Crystal record: LiInGe2O6 (R3)

This crystal was derived from CuInGe2O6 (R3; itself made from ZnSnO3 by substitution) by replacing Cu by Li.

Method
r2SCAN: meta-GGA DFT (our DFT code), gave the structure
HSE06: hybrid DFT (our DFT code), at the r2SCAN geometry
PBEsol: plane-wave DFT (our DFT code), relaxed for itself
SevenNet-0: machine-learned potential, relaxed for itself

Computing times, on virtual CPUs of a shared AMD EPYC server
Method | k-points | One run
r2SCAN (our DFT code) | 8×8×8 | 63 s on 1 CPU
r2SCAN (VASP) | 8×8×8 | not given
PBEsol (our DFT code) | 8×8×8 | 52 s on 1 CPU
SCAN+rVV10 (VASP) | 8×8×8 | not given
r2SCAN+rVV10 (our DFT code) | 8×8×8 | 42 s on 1 CPU
HSE06 (our DFT code) | 4×4×4 | 50 s on 1 CPU
SevenNet-0 | n/a | under 1 s on 1 CPU
One run is the wall time to compute the 10-atom cell from scratch, at fixed geometry with those k-points, plus any analysis of its bands, orbitals and charges, which differs between methods.

Properties
Property | r2SCAN | HSE06 | PBEsol | SevenNet-0
Band gap (eV) | 2.69 | 3.73 | 1.96 | n/a
Formation energy (eV/atom) | −1.817 | n/a | −1.717 | −1.655
Volume per atom (Å³) | 9.76 | n/a | 9.85 | 10.21
Bulk modulus (GPa) | n/a | n/a | 171 | 142
Harmonic-mean electron mass (m_e) | 0.281 | n/a | 0.263 | n/a
Harmonic-mean hole mass (m_e) | 2.15 | n/a | 2.02 | n/a
Shear modulus (GPa) | n/a | n/a | 95 | 74
Debye temperature from elasticity (K) | n/a | n/a | 610 | 541
Highest TO phonon at Γ (cm⁻¹) | n/a | n/a | 721 | 685

In r2SCAN the gap is nearly direct; the valence edge is mainly O p.

Stability
At 0 K, PBEsol finds no imaginary vibration at the zone centre.

Structure
Trigonal, R3 (No. 146, hexagonal axes), with a = 5.083 Å, c = 13.084 Å
O 9b (0.0496, 0.3217, 0.0942), 9b (0.0115, 0.6097, 0.2614)
Li 3a (0, 0, 0.7147)
Ge 3a (0, 0, 0.0018), 3a (0, 0, 0.4961)
In 3a (0, 0, 0.2232)

Li has 6 O at 2.07 to 2.18 Å; In has 6 O at 2.07 to 2.27 Å; Ge has 6 O at 1.85 to 1.99 Å.